Relaxed structures: Sn4S5SeTe2

In Sn4S5SeTe2, one S atom in 10 (site 3 of 5) was replaced by O, P or Sb. All runs used one cell of 24 atoms, in which the atoms and the lattice relaxed.

O substituting for S (site 3 of 5) in Sn4S5SeTe2 (Pm), 1 in 10, relaxed in r2SCAN+D3(BJ):
24
Lattice="0 -7.4821 0 -6.476 3.741 -0.0055 -0.0113 -3.741 -12.4587" pbc="T T T"
Se -3.233 -5.62 -12.344
Se -3.233 -1.862 -12.344
S -0.019 -7.482 -12.182
S -6.484 0 -12.2
Sn -5.413 -5.612 -10.755
Sn -5.413 -1.87 -10.755
Sn -2.152 -7.482 -10.715
Sn -2.15 -3.741 -10.747
S -1.075 -9.367 -9.297
S -4.341 -7.482 -9.308
S -1.075 -5.597 -9.297
S -4.324 -3.741 -9.33
S -6.474 -3.741 -6.456
S -3.253 -5.607 -6.449
S -3.253 -1.875 -6.449
O -6.48 0 -5.823
Sn -1.038 -5.525 -5.041
Sn -4.327 -3.741 -4.986
Sn -1.038 -1.958 -5.041
Sn -4.427 0 -5.028
Te -2.161 0 -3.205
Te -2.161 -3.741 -3.072
Te -5.416 -1.871 -3.063
Te -5.416 1.871 -3.063

O substituting for S (site 3 of 5) in Sn4S5SeTe2 (Pm), 1 in 10, relaxed in rVV10:
24
Lattice="0 -7.6178 0 -6.5907 3.8089 -0.0053 -0.0112 -3.8089 -12.3825" pbc="T T T"
Se -3.288 -5.729 -12.301
Se -3.288 -1.889 -12.301
S -0.027 -7.618 -12.124
S -6.597 0 -12.144
Sn -5.508 -5.714 -10.661
Sn -2.187 -3.809 -10.655
Sn -5.508 -1.904 -10.661
Sn -2.192 -7.618 -10.6
S -1.089 -9.546 -9.159
S -4.431 -7.618 -9.166
S -1.089 -5.69 -9.159
S -4.399 -3.809 -9.201
S -3.33 -5.704 -6.51
S -6.569 -3.809 -6.533
S -3.33 -1.913 -6.51
O -6.579 0 -5.879
Sn -1.05 -5.617 -5.113
Sn -1.05 -2 -5.113
Sn -4.401 -3.809 -5.014
Sn -4.502 0 -5.044
Te -2.151 0 -3.052
Te -2.195 -3.809 -2.995
Te -5.544 -1.931 -2.954
Te -5.544 1.931 -2.954

O substituting for S (site 3 of 5) in Sn4S5SeTe2 (Pm), 1 in 10, relaxed in HSE06+D3(BJ):
24
Lattice="0 -7.3866 0 -6.3966 3.6933 -0.0045 -0.0097 -3.6933 -11.9626" pbc="T T T"
Se -3.19 -9.222 -11.921
Se -3.19 -5.551 -11.921
S -0.025 -7.387 -11.759
S -6.405 0 -11.783
Sn -2.127 -7.387 -10.285
Sn -5.345 -5.541 -10.344
Sn -2.125 -3.693 -10.331
Sn -5.345 -1.846 -10.344
S -1.057 -9.253 -8.888
S -4.295 -7.387 -8.9
S -1.057 -5.521 -8.888
S -4.272 -3.693 -8.929
S -3.212 -5.538 -6.225
S -6.393 -3.693 -6.234
S -3.212 -1.849 -6.225
O -6.397 0 -5.627
Sn -1.024 -5.457 -4.843
Sn -4.27 -3.693 -4.754
Sn -1.024 -1.93 -4.843
Sn -4.365 0 -4.816
Te -2.13 0 -3.022
Te -2.121 -3.693 -2.883
Te -5.36 -1.843 -2.866
Te -5.36 1.843 -2.866

P substituting for S (site 3 of 5) in Sn4S5SeTe2 (Pm), 1 in 10, relaxed in r2SCAN+D3(BJ):
24
Lattice="0 -7.5233 0 -6.5108 3.7616 -0.0102 -0.0197 -3.7616 -12.5702" pbc="T T T"
Se -3.259 -5.631 -12.429
Se -3.259 -1.892 -12.429
S -6.517 -3.762 -12.28
S -6.526 0 -12.267
Sn -2.167 -7.523 -10.84
Sn -5.446 -5.641 -10.837
Sn -2.168 -3.762 -10.815
Sn -5.446 -1.882 -10.837
S -1.096 -9.396 -9.395
S -4.345 -7.523 -9.415
S -1.096 -5.651 -9.395
S -4.356 -3.762 -9.408
P -6.517 0 -6.534
S -3.292 -5.613 -6.43
S -6.485 -3.762 -6.442
S -3.292 -1.91 -6.43
Sn -1.073 -5.594 -5.082
Sn -1.073 -1.929 -5.082
Sn -4.414 0 -5.065
Sn -4.357 -3.762 -4.979
Te -2.175 0 -3.225
Te -2.194 -3.762 -3.032
Te -5.446 -1.899 -3.025
Te -5.446 1.899 -3.025

P substituting for S (site 3 of 5) in Sn4S5SeTe2 (Pm), 1 in 10, relaxed in rVV10:
24
Lattice="0 -7.6754 0 -6.6456 3.8377 -0.0051 -0.0104 -3.8377 -12.4062" pbc="T T T"
Se -3.322 -5.741 -12.312
Se -3.322 -1.934 -12.312
S -6.646 -3.838 -12.143
S -0.011 -3.838 -12.123
Sn -2.205 -7.675 -10.666
Sn -5.551 -5.755 -10.663
Sn -5.551 -1.92 -10.663
Sn -2.206 -3.838 -10.645
S -1.107 -9.591 -9.185
S -4.433 -7.675 -9.202
S -1.107 -5.76 -9.185
S -4.439 -3.838 -9.201
P -6.629 0 -6.568
S -6.603 -3.838 -6.457
S -3.367 -5.731 -6.429
S -3.367 -1.944 -6.429
Sn -1.092 -5.714 -5.105
Sn -1.092 -1.962 -5.105
Sn -4.5 0 -5.023
Sn -4.436 -3.838 -4.93
Te -2.181 0 -3.12
Te -2.178 -3.838 -2.916
Te -5.602 -1.937 -2.888
Te -5.602 1.937 -2.888

P substituting for S (site 3 of 5) in Sn4S5SeTe2 (Pm), 1 in 10, relaxed in HSE06+D3(BJ):
24
Lattice="0 -7.4325 0 -6.4263 3.7162 -0.0086 -0.017 -3.7162 -12.0704" pbc="T T T"
Se -3.212 -5.56 -12.001
Se -3.212 -1.873 -12.001
S -6.43 -3.716 -11.855
S -6.441 0 -11.837
Sn -2.136 -7.432 -10.418
Sn -5.371 -5.573 -10.415
Sn -2.138 -3.716 -10.385
Sn -5.371 -1.859 -10.415
S -1.077 -9.28 -8.982
S -4.284 -7.432 -9.003
S -1.077 -5.585 -8.982
S -4.299 -3.716 -8.995
P -6.425 0 -6.322
S -3.256 -5.546 -6.21
S -6.398 -3.716 -6.228
S -3.256 -1.887 -6.21
Sn -1.059 -5.526 -4.882
Sn -1.059 -1.907 -4.882
Sn -4.3 -3.716 -4.762
Sn -4.36 0 -4.84
Te -2.14 0 -3.037
Te -2.149 -3.716 -2.849
Te -5.386 -1.88 -2.834
Te -5.386 1.88 -2.834

Sb substituting for S (site 3 of 5) in Sn4S5SeTe2 (Pm), 1 in 10, relaxed in r2SCAN+D3(BJ):
24
Lattice="0 -7.5876 0 -6.5652 3.7938 -0.0109 -0.0208 -3.7938 -12.6491" pbc="T T T"
Se -3.292 -5.669 -12.517
Se -3.292 -1.919 -12.517
S -6.558 -3.794 -12.369
S -6.58 0 -12.34
Sn -2.182 -7.588 -10.96
Sn -5.49 -5.686 -10.927
Sn -2.188 -3.794 -10.906
Sn -5.49 -1.902 -10.927
S -1.109 -9.467 -9.497
S -4.371 -7.588 -9.518
S -1.109 -5.708 -9.497
S -4.394 -3.794 -9.498
Sb -6.567 0 -6.855
S -3.318 -5.669 -6.411
S -6.55 -3.794 -6.425
S -3.318 -1.918 -6.411
Sn -1.101 -5.674 -5.02
Sn -4.395 -3.794 -5.021
Sn -1.101 -1.914 -5.02
Sn -4.419 0 -4.996
Te -2.196 0 -3.186
Te -2.252 -3.794 -3.029
Te -5.475 -1.95 -3.022
Te -5.475 1.95 -3.022

Sb substituting for S (site 3 of 5) in Sn4S5SeTe2 (Pm), 1 in 10, relaxed in rVV10:
24
Lattice="0 -7.7514 0 -6.7169 3.8757 -0.0037 -0.0077 -3.8757 -12.3983" pbc="T T T"
Se -3.364 -5.781 -12.307
Se -3.364 -1.97 -12.307
S -6.697 -3.876 -12.145
S -0.009 -3.876 -12.102
Sn -2.221 -7.751 -10.703
Sn -5.606 -5.805 -10.664
Sn -5.606 -1.946 -10.664
Sn -2.232 -3.876 -10.643
S -1.111 -9.693 -9.176
S -4.485 -7.751 -9.199
S -1.111 -5.81 -9.176
S -4.487 -3.876 -9.201
Sb -6.681 0 -6.918
S -3.4 -5.815 -6.398
S -6.689 -3.876 -6.429
S -3.4 -1.937 -6.398
Sn -1.122 -5.801 -4.996
Sn -4.478 -3.876 -5.024
Sn -1.122 -1.95 -4.996
Sn -4.523 0 -4.888
Te -2.207 0 -3.067
Te -2.29 -3.876 -2.905
Te -5.615 -2.042 -2.859
Te -5.615 2.042 -2.859

Sb substituting for S (site 3 of 5) in Sn4S5SeTe2 (Pm), 1 in 10, relaxed in HSE06+D3(BJ):
24
Lattice="0 -7.4931 0 -6.478 3.7466 -0.0103 -0.0201 -3.7466 -12.1381" pbc="T T T"
Se -3.248 -5.59 -12.075
Se -3.248 -1.903 -12.075
S -6.465 -3.747 -11.934
S -6.494 0 -11.889
Sn -2.152 -7.493 -10.536
Sn -5.415 -5.614 -10.488
Sn -2.161 -3.747 -10.455
Sn -5.415 -1.879 -10.488
S -1.095 -9.339 -9.069
S -4.301 -7.493 -9.095
S -1.095 -5.647 -9.069
S -4.339 -3.747 -9.064
Sb -6.469 0 -6.63
S -3.281 -5.607 -6.197
S -6.465 -3.747 -6.221
S -3.281 -1.886 -6.197
Sn -1.089 -5.603 -4.82
Sn -4.337 -3.747 -4.827
Sn -1.089 -1.89 -4.82
Sn -4.368 0 -4.761
Te -2.156 0 -2.994
Te -2.216 -3.747 -2.851
Te -5.408 -1.942 -2.831
Te -5.408 1.942 -2.831
